Co2Ni2In2BiSb (Pm)

This crystal was derived from CoNiInBi (Pmn21; itself made from NiSi by substitution) by making a 1 + 1 superlattice of Bi and Sb (001) planes ({10-10} on the underlying hexagonal axes).

Method
r2SCAN: meta-GGA DFT (VASP), gave the structure
HSE06: hybrid DFT (VASP), at the r2SCAN geometry
PBEsol: plane-wave DFT (VASP), relaxed for itself

Computing times, on virtual CPUs of a shared Intel Xeon server
Method | k-points | One run
r2SCAN (VASP) | 10×8×6 | not given
r2SCAN (GPAW) | 10×8×6 | 14 min on 8 CPUs
PBEsol (VASP) | 10×8×6 | not given
LAK (VASP) | 10×8×6 | not given
rMGGAC (VASP) | 10×8×6 | not given
HSE06 (VASP) | 10×8×6 | not given
PBEsol+DMFT (w2dynamics) | 10×8×6 | not given
One run is the wall time to compute the 8-atom cell from scratch, at fixed geometry with those k-points, plus any analysis of its bands, orbitals and charges, which differs between methods. HSE06 (VASP) takes its exact exchange from every second k-point along each axis. DMFT's k-points and times are for primitive cells, which can have fewer atoms, and one run covers its bands and all the iterations of its loop.

The properties listed below are for a state with no moment on Co or Ni. HSE06 tends to make a metal's bands too wide and its moments too large, so a GGA is often nearer to measurement. The density of states is a broadened average over interpolated bands, and can be 20% or more from the value at the Fermi level itself.

Structure
data_Co2Ni2In2BiSb
_symmetry_space_group_name_H-M 'Pm'
_symmetry_Int_Tables_number 6
_cell_length_a 5.171
_cell_length_b 3.92
_cell_length_c 6.87
_cell_angle_alpha 90
_cell_angle_beta 90.05
_cell_angle_gamma 90
loop_
_atom_site_label
_atom_site_fract_x
_atom_site_fract_y
_atom_site_fract_z
Co1 0.7361 0 0.2565
Co2 0.2587 0.5 0.7407
Ni1 0.7574 0.5 0.7439
Ni2 0.2476 0 0.2584
In1 0.0003 0 0.5802
In2 0.9991 0.5 0.0821
Sb1 0.5076 0.5 0.419
Bi1 0.4932 0 0.9193

Properties
Property | r2SCAN | HSE06 | PBEsol
Formation energy (eV/atom) | 0.058 | n/a | −0.026
Volume per atom (Å³) | 17.41 | n/a | 17.08
Density of states within 0.4 eV of E_F (states/eV per atom) | 0.68 | 0.42 | 0.75

It has no band gap in r2SCAN, and the states at the Fermi level are mainly Co d and Ni d. It has none in HSE06 either. Dynamical mean-field theory (PBEsol+DMFT in w2dynamics; U = 7.3 eV and J = 0.88 eV on Co d; U = 8.5 eV and J = 0.93 eV on Ni d; a static U of 2 eV on Sb p) describes the paramagnet at 600 K. Such results depend on U and J, and some true Mott insulators stay metals. The paramagnet is a Fermi liquid. It has a mass enhancement of 1.4 and no large unscreened d moment.

Stability
At 0 K, the machine-learned potential PET-OMat-S finds no imaginary vibration in a supercell of 64 atoms. In r2SCAN it is unstable against its elements.